Relaxed structures from a DFT study of Rh on Mo's site in MoS2 (P63/mmc)

They can include metastable forms and reference structures, such as a clean host or a free molecule. Learned potentials proposed many of the starting structures, and made any amorphous part.

A periodic cell (Mo17RhS36, charge -1), relaxed in r2SCAN+rVV10:
54
Lattice="9.5196 0 0 4.7598 8.2442 0 0 0 12.4361" pbc="T T T"
S 1.809 0.746 1.392
S 4.799 0.894 1.543
S 7.889 0.935 1.522
S 3.083 3.654 1.6
S 6.304 3.703 1.591
S 8.005 6.312 1.559
S 4.745 6.392 1.554
S 11.098 6.361 1.587
S 9.458 3.508 1.786
Rh 9.713 1.356 2.885
Mo 3.166 1.761 3.086
Mo 6.281 1.896 3.113
Mo 4.701 4.575 3.127
Mo 6.439 7.276 3.055
Mo 9.537 7.303 3.126
Mo 12.669 7.358 3.089
Mo 7.85 4.593 3.219
Mo 11.025 4.576 3.206
S 8.038 1.076 4.526
S 1.639 0.835 4.607
S 4.761 6.45 4.626
S 4.766 0.9 4.667
S 3.117 3.618 4.676
S 6.253 3.677 4.716
S 7.937 6.446 4.707
S 11.139 6.459 4.682
S 9.458 3.874 4.864
S 3.168 1.825 7.768
S 6.342 1.826 7.767
S 9.517 1.825 7.768
S 4.751 4.578 7.766
S 7.926 4.573 7.763
S 11.099 4.575 7.761
S 6.34 7.322 7.769
S 9.517 7.323 7.766
S 12.688 7.325 7.767
Mo 1.587 0.913 9.325
Mo 4.761 0.913 9.322
Mo 7.933 0.916 9.323
Mo 3.17 3.663 9.32
Mo 6.343 3.663 9.322
Mo 9.519 3.663 9.317
Mo 4.757 6.41 9.322
Mo 7.933 6.407 9.319
Mo 11.105 6.408 9.321
S 3.171 1.828 10.875
S 6.341 1.828 10.876
S 9.516 1.827 10.877
S 4.751 4.574 10.876
S 7.929 4.571 10.874
S 11.097 4.572 10.876
S 6.343 7.316 10.874
S 9.514 7.318 10.875
S 12.685 7.322 10.877

A periodic cell (Mo17RhS36, charge -1, atomic moments summing to 1.7 μB), relaxed in r2SCAN+rVV10:
54
Lattice="9.5196 0 0 4.7598 8.2442 0 0 0 12.4361" pbc="T T T"
S 1.726 0.817 1.459
S 7.799 0.847 1.458
S 4.761 0.885 1.533
S 4.765 6.384 1.549
S 3.135 3.672 1.598
S 6.372 3.684 1.597
S 7.98 6.343 1.568
S 11.066 6.345 1.571
S 9.508 3.531 1.763
Rh 9.523 1.372 2.862
Mo 3.21 1.814 3.098
Mo 6.29 1.83 3.096
Mo 4.749 4.573 3.126
Mo 6.402 7.3 3.07
Mo 9.52 7.311 3.129
Mo 12.645 7.314 3.073
Mo 7.92 4.604 3.215
Mo 11.09 4.599 3.212
S 1.582 0.929 4.574
S 7.957 0.964 4.557
S 4.761 6.439 4.631
S 4.76 0.896 4.678
S 3.176 3.641 4.69
S 6.326 3.646 4.695
S 7.925 6.463 4.706
S 11.126 6.462 4.694
S 9.509 3.882 4.868
S 3.171 1.825 7.769
S 6.345 1.825 7.769
S 9.518 1.825 7.769
S 4.757 4.577 7.767
S 7.93 4.573 7.764
S 11.104 4.574 7.763
S 6.343 7.324 7.77
S 9.518 7.323 7.767
S 12.692 7.324 7.769
Mo 1.589 0.914 9.326
Mo 4.763 0.913 9.324
Mo 7.936 0.914 9.326
Mo 3.175 3.663 9.322
Mo 6.348 3.663 9.323
Mo 9.522 3.663 9.319
Mo 4.762 6.41 9.324
Mo 7.935 6.407 9.321
Mo 11.109 6.408 9.321
S 3.173 1.828 10.877
S 6.344 1.827 10.878
S 9.518 1.827 10.879
S 4.757 4.573 10.878
S 7.933 4.571 10.876
S 11.102 4.572 10.876
S 6.347 7.318 10.877
S 9.518 7.318 10.875
S 12.689 7.32 10.878

A periodic cell (Mo17RhS36, charge +1), relaxed in r2SCAN+rVV10:
54
Lattice="9.5196 0 0 4.7598 8.2442 0 0 0 12.4361" pbc="T T T"
S 9.532 3.802 1.519
S 4.77 6.331 1.534
S 7.942 6.447 1.527
S 11.117 6.452 1.535
S 1.491 0.92 1.624
S 4.768 0.931 1.554
S 8.062 0.924 1.626
S 3.162 3.64 1.56
S 6.391 3.641 1.561
Mo 3.167 1.81 3.109
Mo 6.371 1.81 3.109
Rh 9.537 2.092 3.107
Mo 4.772 4.532 3.108
Mo 7.964 4.646 3.108
Mo 11.097 4.632 3.107
Mo 6.314 7.219 3.108
Mo 12.742 7.231 3.107
Mo 9.524 7.356 3.108
S 1.492 0.919 4.596
S 8.063 0.922 4.59
S 4.769 0.93 4.663
S 3.162 3.641 4.657
S 6.392 3.64 4.656
S 9.533 3.802 4.696
S 4.769 6.33 4.681
S 7.943 6.446 4.69
S 11.119 6.451 4.68
S 3.183 1.832 7.771
S 6.36 1.831 7.771
S 9.532 1.837 7.774
S 4.772 4.578 7.775
S 7.944 4.584 7.774
S 11.12 4.584 7.773
S 6.357 7.333 7.773
S 9.532 7.333 7.774
S 12.707 7.332 7.773
Mo 1.601 0.923 9.327
Mo 4.776 0.923 9.326
Mo 7.95 0.923 9.327
Mo 3.189 3.667 9.327
Mo 6.363 3.666 9.327
Mo 9.536 3.672 9.326
Mo 4.777 6.417 9.327
Mo 7.948 6.42 9.326
Mo 11.124 6.42 9.326
S 3.184 1.833 10.883
S 6.36 1.831 10.882
S 9.532 1.837 10.879
S 4.772 4.578 10.879
S 7.944 4.584 10.878
S 11.12 4.584 10.879
S 6.357 7.332 10.881
S 9.533 7.333 10.879
S 12.707 7.331 10.88

A periodic cell (Mo17RhS36, charge +1, atomic moments summing to 1.8 μB), relaxed in r2SCAN+rVV10:
54
Lattice="9.5196 0 0 4.7598 8.2442 0 0 0 12.4361" pbc="T T T"
S 4.771 0.914 1.545
S 6.326 3.672 1.545
S 4.756 6.396 1.543
S 7.943 6.42 1.527
S 11.104 6.426 1.538
S 1.602 0.882 1.561
S 8.015 0.965 1.616
S 3.151 3.656 1.552
S 9.496 3.689 1.566
Mo 3.176 1.809 3.105
Mo 6.318 1.859 3.106
Rh 9.647 1.897 3.103
Mo 4.739 4.57 3.104
Mo 7.882 4.622 3.104
Mo 11.087 4.602 3.103
Mo 6.357 7.267 3.103
Mo 9.52 7.328 3.104
Mo 12.696 7.287 3.102
S 1.601 0.882 4.648
S 8.017 0.964 4.591
S 9.496 3.688 4.639
S 4.77 0.913 4.665
S 3.149 3.657 4.656
S 6.327 3.673 4.665
S 4.755 6.396 4.663
S 7.942 6.42 4.68
S 11.106 6.426 4.669
S 3.17 1.829 7.773
S 6.344 1.829 7.773
S 9.517 1.83 7.775
S 4.755 4.578 7.775
S 7.93 4.578 7.773
S 11.102 4.579 7.772
S 6.344 7.326 7.774
S 9.517 7.328 7.774
S 12.69 7.328 7.772
Mo 1.589 0.919 9.326
Mo 4.762 0.919 9.326
Mo 7.935 0.919 9.325
Mo 3.174 3.667 9.325
Mo 6.348 3.666 9.325
Mo 9.522 3.667 9.325
Mo 4.761 6.416 9.326
Mo 7.935 6.415 9.325
Mo 11.108 6.416 9.325
S 3.17 1.83 10.879
S 6.344 1.83 10.879
S 9.517 1.831 10.876
S 4.755 4.578 10.876
S 7.931 4.579 10.877
S 11.102 4.579 10.878
S 6.343 7.327 10.878
S 9.517 7.326 10.877
S 12.689 7.328 10.878

A periodic cell (Mo17RhS36, charge -3), relaxed in r2SCAN+rVV10:
54
Lattice="9.5196 0 0 4.7598 8.2442 0 0 0 12.4361" pbc="T T T"
S 4.768 0.882 1.502
S 7.961 6.395 1.534
S 11.089 6.38 1.55
S 1.692 0.891 1.555
S 7.847 0.922 1.56
S 3.166 3.667 1.567
S 6.332 3.679 1.558
S 9.499 3.666 1.557
S 4.763 6.441 1.571
Rh 9.523 1.209 3.107
Mo 3.27 1.827 3.11
Mo 6.236 1.848 3.11
Mo 4.749 4.597 3.106
Mo 7.904 4.6 3.109
Mo 11.098 4.579 3.113
Mo 6.444 7.321 3.108
Mo 9.519 7.304 3.109
Mo 12.61 7.328 3.108
S 4.762 6.439 4.646
S 1.687 0.89 4.665
S 4.764 0.877 4.717
S 7.848 0.927 4.65
S 3.171 3.669 4.655
S 6.332 3.682 4.655
S 9.499 3.667 4.665
S 7.959 6.395 4.684
S 11.09 6.38 4.669
S 3.174 1.832 7.772
S 6.347 1.832 7.772
S 9.516 1.828 7.765
S 4.757 4.583 7.762
S 7.934 4.576 7.764
S 11.101 4.574 7.762
S 6.343 7.322 7.768
S 9.523 7.327 7.768
S 12.691 7.324 7.768
Mo 1.587 0.913 9.326
Mo 4.764 0.92 9.331
Mo 7.937 0.915 9.328
Mo 3.172 3.668 9.327
Mo 6.347 3.667 9.326
Mo 9.522 3.666 9.328
Mo 4.761 6.413 9.328
Mo 7.935 6.411 9.325
Mo 11.109 6.403 9.328
S 3.171 1.831 10.885
S 6.349 1.832 10.888
S 9.518 1.825 10.887
S 4.758 4.579 10.887
S 7.931 4.576 10.889
S 11.098 4.574 10.893
S 6.346 7.324 10.886
S 9.519 7.321 10.885
S 12.69 7.324 10.887

A periodic cell (Mo17RhS36, charge -2, atomic moments summing to 0.9 μB), relaxed in r2SCAN+rVV10:
54
Lattice="9.5196 0 0 4.7598 8.2442 0 0 0 12.4361" pbc="T T T"
S 1.784 0.77 1.415
S 4.781 0.877 1.521
S 7.833 0.899 1.496
S 3.115 3.659 1.596
S 6.333 3.702 1.589
S 8.002 6.316 1.562
S 4.756 6.396 1.556
S 11.087 6.35 1.571
S 9.493 3.476 1.801
Rh 9.62 1.288 2.877
Mo 3.213 1.785 3.087
Mo 6.253 1.873 3.101
Mo 4.726 4.58 3.124
Mo 6.439 7.285 3.062
Mo 9.537 7.302 3.126
Mo 12.644 7.337 3.082
Mo 7.881 4.589 3.216
Mo 11.068 4.595 3.204
S 7.987 1.037 4.529
S 1.628 0.878 4.592
S 4.763 6.451 4.626
S 4.762 0.889 4.684
S 3.151 3.624 4.675
S 6.282 3.67 4.702
S 7.94 6.446 4.704
S 11.135 6.456 4.697
S 9.485 3.839 4.858
S 3.172 1.821 7.764
S 6.346 1.823 7.764
S 9.518 1.821 7.761
S 4.756 4.576 7.76
S 7.932 4.568 7.757
S 11.103 4.57 7.754
S 6.343 7.318 7.766
S 9.521 7.319 7.76
S 12.693 7.321 7.762
Mo 1.589 0.909 9.321
Mo 4.765 0.91 9.321
Mo 7.937 0.91 9.322
Mo 3.173 3.66 9.318
Mo 6.349 3.659 9.319
Mo 9.523 3.658 9.314
Mo 4.762 6.407 9.32
Mo 7.938 6.401 9.316
Mo 11.11 6.402 9.317
S 3.174 1.825 10.874
S 6.347 1.825 10.876
S 9.519 1.822 10.877
S 4.756 4.571 10.875
S 7.934 4.567 10.874
S 11.101 4.569 10.876
S 6.349 7.314 10.874
S 9.519 7.314 10.873
S 12.689 7.318 10.877

A periodic cell (Mo17RhS36, atomic moments summing to 0.9 μB), relaxed in r2SCAN+rVV10:
54
Lattice="9.5196 0 0 4.7598 8.2442 0 0 0 12.4361" pbc="T T T"
S 1.752 0.773 1.427
S 7.865 0.89 1.493
S 4.751 6.37 1.541
S 4.778 0.894 1.551
S 3.107 3.658 1.597
S 6.346 3.681 1.594
S 7.988 6.335 1.559
S 11.088 6.359 1.581
S 9.483 3.562 1.736
Rh 9.635 1.444 2.867
Mo 3.159 1.78 3.094
Mo 6.306 1.85 3.11
Mo 4.728 4.561 3.126
Mo 6.402 7.278 3.059
Mo 9.526 7.311 3.126
Mo 12.676 7.332 3.079
Mo 7.897 4.604 3.216
Mo 11.046 4.578 3.205
S 1.595 0.87 4.587
S 8.003 1.004 4.551
S 4.76 6.428 4.632
S 4.757 0.901 4.663
S 3.139 3.628 4.687
S 6.302 3.653 4.709
S 7.927 6.458 4.705
S 11.138 6.462 4.68
S 9.485 3.92 4.875
S 3.169 1.823 7.77
S 6.343 1.823 7.77
S 9.517 1.823 7.772
S 4.754 4.574 7.77
S 7.926 4.572 7.769
S 11.103 4.574 7.767
S 6.341 7.321 7.772
S 9.517 7.321 7.77
S 12.69 7.322 7.77
Mo 1.588 0.912 9.326
Mo 4.761 0.912 9.324
Mo 7.934 0.913 9.325
Mo 3.173 3.661 9.323
Mo 6.346 3.661 9.324
Mo 9.52 3.662 9.32
Mo 4.76 6.408 9.324
Mo 7.934 6.407 9.322
Mo 11.107 6.408 9.322
S 3.172 1.826 10.876
S 6.342 1.825 10.876
S 9.516 1.826 10.878
S 4.754 4.572 10.877
S 7.93 4.57 10.875
S 11.1 4.571 10.876
S 6.343 7.316 10.876
S 9.516 7.317 10.876
S 12.687 7.319 10.877

A periodic cell (Mo17RhS36, atomic moments summing to 2.6 μB), relaxed in r2SCAN+rVV10:
54
Lattice="9.5196 0 0 4.7598 8.2442 0 0 0 12.4361" pbc="T T T"
S 1.655 0.873 1.54
S 4.76 0.888 1.544
S 7.869 0.89 1.538
S 7.955 6.388 1.546
S 9.508 3.591 1.644
S 3.165 3.664 1.571
S 6.344 3.67 1.569
S 4.766 6.415 1.56
S 11.089 6.383 1.556
Rh 9.514 1.536 3.038
Mo 3.209 1.824 3.112
Mo 6.296 1.833 3.11
Mo 4.751 4.582 3.116
Mo 7.903 4.599 3.14
Mo 11.111 4.586 3.139
Mo 6.387 7.309 3.101
Mo 9.517 7.306 3.118
Mo 12.659 7.316 3.102
S 1.629 0.9 4.648
S 7.905 0.921 4.636
S 4.761 0.891 4.681
S 3.177 3.658 4.673
S 6.332 3.662 4.676
S 9.507 3.686 4.686
S 4.764 6.429 4.653
S 7.941 6.419 4.693
S 11.106 6.413 4.68
S 3.171 1.823 7.769
S 6.345 1.822 7.77
S 9.518 1.822 7.77
S 4.758 4.572 7.769
S 7.932 4.57 7.768
S 11.103 4.57 7.767
S 6.344 7.319 7.77
S 9.518 7.319 7.769
S 12.691 7.319 7.769
Mo 1.589 0.911 9.324
Mo 4.763 0.91 9.322
Mo 7.936 0.911 9.323
Mo 3.175 3.66 9.322
Mo 6.349 3.659 9.322
Mo 9.522 3.658 9.321
Mo 4.763 6.407 9.323
Mo 7.936 6.405 9.322
Mo 11.109 6.406 9.322
S 3.172 1.824 10.875
S 6.344 1.823 10.876
S 9.518 1.822 10.876
S 4.758 4.571 10.875
S 7.933 4.569 10.876
S 11.103 4.569 10.876
S 6.346 7.317 10.876
S 9.518 7.317 10.875
S 12.69 7.318 10.876

A periodic cell (Mo17RhS36, charge +1), relaxed in r2SCAN+rVV10:
54
Lattice="9.5196 0 0 4.7598 8.2442 0 0 0 12.4361" pbc="T T T"
S 4.765 0.907 1.54
S 6.319 3.67 1.539
S 4.751 6.408 1.542
S 7.955 6.423 1.493
S 11.099 6.419 1.541
S 1.633 0.86 1.562
S 8.017 0.979 1.638
S 3.15 3.656 1.555
S 9.481 3.702 1.575
Mo 3.187 1.807 3.105
Mo 6.297 1.864 3.104
Rh 9.681 1.884 3.101
Mo 4.741 4.578 3.105
Mo 11.086 4.599 3.102
Mo 7.843 4.659 3.102
Mo 6.384 7.231 3.103
Mo 9.511 7.321 3.104
Mo 12.692 7.29 3.103
S 1.627 0.862 4.646
S 8.021 0.978 4.567
S 9.48 3.698 4.623
S 4.765 0.905 4.67
S 3.148 3.656 4.652
S 6.322 3.67 4.669
S 4.751 6.408 4.665
S 7.954 6.422 4.714
S 11.1 6.417 4.665
S 3.169 1.83 7.773
S 6.343 1.831 7.773
S 9.517 1.831 7.775
S 4.754 4.578 7.774
S 7.928 4.578 7.774
S 11.103 4.579 7.772
S 6.343 7.327 7.775
S 9.518 7.329 7.774
S 12.689 7.328 7.773
Mo 1.588 0.919 9.327
Mo 4.762 0.92 9.326
Mo 7.935 0.92 9.326
Mo 3.173 3.666 9.326
Mo 6.347 3.667 9.326
Mo 9.521 3.667 9.325
Mo 4.76 6.415 9.325
Mo 7.935 6.416 9.326
Mo 11.108 6.415 9.326
S 3.17 1.83 10.88
S 6.343 1.83 10.879
S 9.516 1.831 10.878
S 4.753 4.578 10.877
S 7.929 4.578 10.877
S 11.101 4.578 10.879
S 6.342 7.325 10.878
S 9.519 7.327 10.877
S 12.689 7.328 10.879

A periodic cell (Mo17RhS36, atomic moments summing to 0.8 μB), relaxed in r2SCAN+rVV10:
54
Lattice="9.5196 0 0 4.7598 8.2442 0 0 0 12.4361" pbc="T T T"
S 1.593 0.827 1.493
S 4.77 0.919 1.541
S 3.127 3.625 1.546
S 9.497 3.786 1.53
S 4.743 6.316 1.515
S 7.936 6.423 1.512
S 11.091 6.429 1.524
S 8.064 0.894 1.621
S 6.374 3.638 1.559
Mo 3.135 1.78 3.072
Mo 6.369 1.797 3.095
Mo 4.74 4.517 3.093
Mo 7.941 4.647 3.117
Mo 11.059 4.61 3.1
Mo 6.304 7.216 3.064
Mo 12.713 7.214 3.089
Mo 9.506 7.341 3.09
Rh 9.377 2.165 3.175
S 1.453 0.908 4.519
S 4.748 0.925 4.631
S 8.012 0.889 4.602
S 3.127 3.612 4.632
S 6.353 3.636 4.645
S 9.499 3.853 4.734
S 4.755 6.327 4.65
S 11.1 6.44 4.665
S 7.911 6.461 4.668
S 3.172 1.828 7.763
S 6.347 1.828 7.763
S 9.521 1.831 7.764
S 4.759 4.574 7.765
S 7.931 4.581 7.765
S 11.109 4.579 7.765
S 6.346 7.329 7.764
S 9.519 7.329 7.765
S 12.695 7.326 7.764
Mo 1.591 0.919 9.319
Mo 4.764 0.919 9.317
Mo 7.939 0.918 9.316
Mo 3.178 3.663 9.318
Mo 6.351 3.664 9.317
Mo 9.524 3.668 9.316
Mo 4.766 6.412 9.316
Mo 7.937 6.417 9.318
Mo 11.112 6.416 9.316
S 3.173 1.828 10.873
S 6.348 1.828 10.872
S 9.519 1.832 10.87
S 4.76 4.574 10.87
S 7.932 4.578 10.868
S 11.107 4.579 10.869
S 6.345 7.326 10.872
S 9.522 7.328 10.871
S 12.695 7.326 10.87

A periodic cell (Mo17RhS36, atomic moments summing to 0.9 μB), relaxed in r2SCAN+rVV10:
54
Lattice="9.5196 0 0 4.7598 8.2442 0 0 0 12.4361" pbc="T T T"
S 4.774 0.913 1.527
S 9.531 3.804 1.507
S 4.774 6.34 1.537
S 7.946 6.44 1.533
S 11.116 6.441 1.54
S 1.492 0.938 1.646
S 8.057 0.938 1.647
S 3.167 3.641 1.563
S 6.385 3.644 1.565
Mo 3.211 1.803 3.107
Mo 6.327 1.81 3.11
Rh 9.533 2.094 3.109
Mo 4.771 4.537 3.108
Mo 7.949 4.636 3.108
Mo 11.11 4.62 3.108
Mo 6.323 7.224 3.107
Mo 12.735 7.229 3.107
Mo 9.523 7.353 3.108
S 1.493 0.935 4.575
S 8.057 0.936 4.571
S 4.771 0.911 4.69
S 3.167 3.641 4.652
S 6.386 3.646 4.652
S 9.53 3.803 4.708
S 4.772 6.34 4.677
S 7.945 6.44 4.683
S 11.118 6.441 4.675
S 3.184 1.833 7.772
S 6.359 1.832 7.772
S 9.532 1.837 7.774
S 4.772 4.579 7.774
S 7.944 4.583 7.775
S 11.12 4.583 7.774
S 6.357 7.332 7.774
S 9.532 7.332 7.774
S 12.707 7.331 7.773
Mo 1.602 0.924 9.327
Mo 4.776 0.922 9.326
Mo 7.952 0.923 9.327
Mo 3.19 3.669 9.327
Mo 6.363 3.668 9.327
Mo 9.536 3.672 9.327
Mo 4.777 6.417 9.326
Mo 7.949 6.42 9.327
Mo 11.124 6.42 9.326
S 3.184 1.833 10.881
S 6.36 1.832 10.881
S 9.532 1.836 10.88
S 4.772 4.579 10.88
S 7.943 4.583 10.878
S 11.12 4.583 10.879
S 6.357 7.331 10.88
S 9.533 7.331 10.88
S 12.707 7.33 10.879

A periodic cell (Mo17RhS36, charge -2, atomic moments summing to 0.8 μB), relaxed in r2SCAN+rVV10:
54
Lattice="9.5196 0 0 4.7598 8.2442 0 0 0 12.4361" pbc="T T T"
S 1.715 0.828 1.51
S 4.773 0.886 1.526
S 7.969 6.382 1.535
S 7.89 0.956 1.574
S 3.132 3.649 1.574
S 6.31 3.688 1.558
S 9.491 3.676 1.571
S 4.757 6.429 1.572
S 11.103 6.401 1.552
Rh 9.606 1.254 3.092
Mo 3.215 1.792 3.107
Mo 6.254 1.872 3.11
Mo 4.727 4.585 3.109
Mo 7.881 4.592 3.118
Mo 11.063 4.592 3.119
Mo 6.444 7.3 3.105
Mo 9.529 7.304 3.11
Mo 12.635 7.347 3.106
S 7.901 0.966 4.627
S 4.757 6.432 4.643
S 1.703 0.836 4.693
S 4.767 0.884 4.691
S 3.137 3.647 4.65
S 6.305 3.687 4.666
S 9.491 3.698 4.678
S 7.964 6.391 4.687
S 11.108 6.409 4.67
S 3.171 1.829 7.772
S 6.344 1.83 7.772
S 9.517 1.829 7.768
S 4.754 4.58 7.768
S 7.932 4.574 7.767
S 11.099 4.575 7.764
S 6.343 7.321 7.772
S 9.518 7.325 7.77
S 12.689 7.325 7.77
Mo 1.587 0.914 9.326
Mo 4.762 0.917 9.329
Mo 7.935 0.916 9.327
Mo 3.171 3.666 9.326
Mo 6.347 3.666 9.327
Mo 9.52 3.665 9.327
Mo 4.759 6.413 9.328
Mo 7.935 6.408 9.326
Mo 11.107 6.407 9.327
S 3.17 1.829 10.883
S 6.346 1.829 10.884
S 9.517 1.827 10.884
S 4.754 4.577 10.883
S 7.932 4.574 10.886
S 11.099 4.574 10.888
S 6.344 7.322 10.882
S 9.517 7.32 10.883
S 12.688 7.325 10.884

A periodic cell (Mo17RhS36, charge -2, atomic moments summing to 0.9 μB), relaxed in r2SCAN+rVV10:
54
Lattice="9.5196 0 0 4.7598 8.2442 0 0 0 12.4361" pbc="T T T"
S 1.7 0.86 1.458
S 3.164 3.709 1.548
S 9.489 3.88 1.45
S 7.936 6.469 1.509
S 4.837 0.959 1.57
S 6.325 3.669 1.59
S 4.713 6.454 1.589
S 11.137 6.538 1.567
S 8.114 1.064 1.829
Rh 9.997 2.167 2.893
Mo 3.192 1.813 3.071
Mo 4.73 4.605 3.12
Mo 7.861 4.696 3.095
Mo 11.057 4.687 3.066
Mo 6.358 7.275 3.096
Mo 9.503 7.37 3.115
Mo 6.319 1.869 3.204
Mo 12.674 7.346 3.207
S 1.53 0.927 4.563
S 3.115 3.683 4.622
S 9.464 3.703 4.565
S 4.712 0.943 4.688
S 6.333 3.726 4.682
S 4.768 6.43 4.684
S 11.06 6.431 4.689
S 7.927 6.463 4.69
S 7.766 0.856 4.87
S 3.17 1.837 7.739
S 6.348 1.835 7.732
S 9.519 1.839 7.741
S 4.757 4.585 7.742
S 7.932 4.583 7.743
S 11.105 4.584 7.741
S 6.344 7.337 7.742
S 9.518 7.337 7.738
S 12.691 7.341 7.73
Mo 1.589 0.927 9.3
Mo 4.763 0.927 9.294
Mo 7.935 0.925 9.293
Mo 3.177 3.671 9.298
Mo 6.349 3.669 9.299
Mo 9.523 3.674 9.3
Mo 4.758 6.425 9.296
Mo 7.936 6.423 9.296
Mo 11.111 6.425 9.293
S 7.929 4.585 10.849
S 3.173 1.836 10.857
S 6.347 1.833 10.855
S 9.518 1.838 10.857
S 4.758 4.587 10.853
S 11.108 4.588 10.852
S 6.342 7.332 10.851
S 9.521 7.336 10.85
S 12.689 7.337 10.852

A periodic cell (Mo17RhS36, charge -3), relaxed in r2SCAN+rVV10:
54
Lattice="9.5196 0 0 4.7598 8.2442 0 0 0 12.4361" pbc="T T T"
S 9.565 3.803 1.355
S 4.833 0.867 1.512
S 3.254 3.626 1.53
S 6.37 3.64 1.518
S 7.998 6.437 1.505
S 11.185 6.427 1.505
S 4.83 6.446 1.587
S 1.676 0.933 1.661
S 7.998 0.962 1.668
Mo 7.972 4.576 2.993
Mo 11.168 4.578 3.003
Mo 3.336 1.808 3.127
Mo 6.3 1.83 3.126
Mo 4.816 4.575 3.084
Mo 6.505 7.292 3.145
Mo 9.591 7.279 3.086
Mo 12.674 7.292 3.138
Rh 9.589 1.203 3.335
S 9.577 3.426 4.386
S 3.214 3.666 4.618
S 6.424 3.682 4.619
S 8.055 6.303 4.646
S 11.126 6.303 4.647
S 4.829 0.841 4.718
S 7.837 0.833 4.749
S 4.833 6.387 4.658
S 1.825 0.805 4.763
S 3.184 1.845 7.788
S 6.352 1.843 7.786
S 9.527 1.844 7.775
S 4.766 4.595 7.775
S 7.933 4.588 7.784
S 11.107 4.587 7.782
S 6.351 7.331 7.778
S 9.529 7.339 7.781
S 12.694 7.336 7.777
Mo 1.598 0.92 9.335
Mo 4.774 0.929 9.345
Mo 7.947 0.929 9.335
Mo 3.184 3.683 9.34
Mo 6.349 3.678 9.34
Mo 9.525 3.684 9.346
Mo 4.767 6.427 9.338
Mo 7.939 6.423 9.341
Mo 11.114 6.417 9.343
S 3.176 1.841 10.895
S 6.361 1.838 10.901
S 9.528 1.84 10.895
S 4.764 4.597 10.904
S 7.932 4.589 10.906
S 11.108 4.588 10.908
S 6.349 7.336 10.899
S 9.527 7.333 10.903
S 12.697 7.34 10.898

A periodic cell (Mo37RhS76, charge -1), relaxed in r2SCAN+rVV10:
114
Lattice="-11.1062 -8.2442 0 1.5866 -13.7404 0 -3.1732 -5.4962 12.4361" pbc="T T T"
S -9.3 -7.48 1.399
S -1.603 -15.575 1.548
S -3.178 -12.828 1.543
S -0.037 -12.819 1.513
S -7.855 -10.16 1.524
S -11.104 -10.091 1.532
S -6.426 -18.33 1.604
S -7.962 -15.609 1.61
S -4.772 -15.599 1.569
S -6.335 -12.861 1.557
S -9.521 -12.842 1.56
S -4.734 -10.093 1.56
S -1.589 -10.029 1.595
S -6.295 -7.346 1.56
S -3.168 -7.311 1.573
S -0.008 -7.333 1.598
S -4.782 -4.574 1.569
S -1.597 -4.569 1.56
S -9.575 -18.456 1.788
Rh -9.332 -20.618 2.888
Mo -6.327 -20.216 3.095
Mo -4.789 -17.423 3.131
Mo -6.344 -14.67 3.124
Mo -3.173 -14.658 3.114
Mo -9.533 -14.642 3.147
Mo -0.018 -14.632 3.076
Mo -11.106 -11.9 3.102
Mo -7.914 -11.943 3.11
Mo -4.753 -11.931 3.115
Mo -1.653 -11.846 3.114
Mo -9.423 -9.223 3.051
Mo -6.318 -9.194 3.105
Mo -3.185 -9.142 3.136
Mo -4.751 -6.402 3.124
Mo -1.592 -6.378 3.13
Mo -3.183 -3.648 3.116
Mo -8.007 -17.4 3.221
Mo -0.066 -9.105 3.222
S -11.017 -20.943 4.536
S -7.876 -21.146 4.598
S -11.092 -10.047 4.621
S -6.387 -18.37 4.689
S -3.185 -18.311 4.68
S -4.759 -15.589 4.675
S -11.139 -15.497 4.722
S -7.933 -15.531 4.705
S -1.57 -15.541 4.661
S -9.527 -12.802 4.678
S -6.336 -12.845 4.677
S -3.171 -12.834 4.682
S -7.898 -10.118 4.66
S -4.76 -10.097 4.677
S -1.639 -10.066 4.715
S -6.327 -7.354 4.659
S -3.178 -7.304 4.688
S -1.592 -4.542 4.673
S -9.574 -18.095 4.871
S -11.105 -22.896 7.771
S -9.518 -20.151 7.772
S -6.346 -20.153 7.773
S -11.108 -17.404 7.773
S -7.93 -17.403 7.771
S -4.758 -17.403 7.776
S -1.583 -17.404 7.776
S -12.693 -14.655 7.775
S -9.518 -14.657 7.772
S -6.342 -14.656 7.776
S -3.17 -14.656 7.775
S -11.105 -11.907 7.772
S -7.93 -11.908 7.773
S -4.757 -11.909 7.775
S -1.583 -11.909 7.773
S -9.518 -9.159 7.772
S -6.346 -9.159 7.774
S -3.173 -9.16 7.774
S -4.76 -6.41 7.775
Mo -9.52 -23.815 9.327
Mo -11.105 -21.069 9.331
Mo -7.933 -21.068 9.33
Mo -12.693 -18.322 9.332
Mo -9.518 -18.319 9.326
Mo -6.345 -18.32 9.331
Mo -3.171 -18.32 9.332
Mo -11.105 -15.575 9.328
Mo -7.931 -15.574 9.329
Mo -4.757 -15.572 9.332
Mo -1.584 -15.572 9.331
Mo -12.69 -12.825 9.331
Mo -9.518 -12.824 9.328
Mo -6.344 -12.825 9.331
Mo -3.171 -12.826 9.332
Mo -7.933 -10.077 9.329
Mo -4.76 -10.077 9.33
Mo -6.346 -7.329 9.33
Mo -3.174 -7.329 9.329
S -11.105 -22.9 10.888
S -7.934 -22.9 10.885
S -12.69 -20.153 10.889
S -9.518 -20.151 10.886
S -6.346 -20.152 10.886
S -11.104 -17.406 10.884
S -7.932 -17.404 10.885
S -4.758 -17.403 10.886
S -1.582 -17.404 10.889
S -12.691 -14.661 10.882
S -9.517 -14.656 10.884
S -6.345 -14.655 10.887
S -3.168 -14.657 10.89
S -11.1 -11.904 10.882
S -7.931 -11.908 10.886
S -4.757 -11.908 10.887
S -6.346 -9.16 10.886
S -3.173 -9.16 10.886
S -4.759 -6.412 10.887
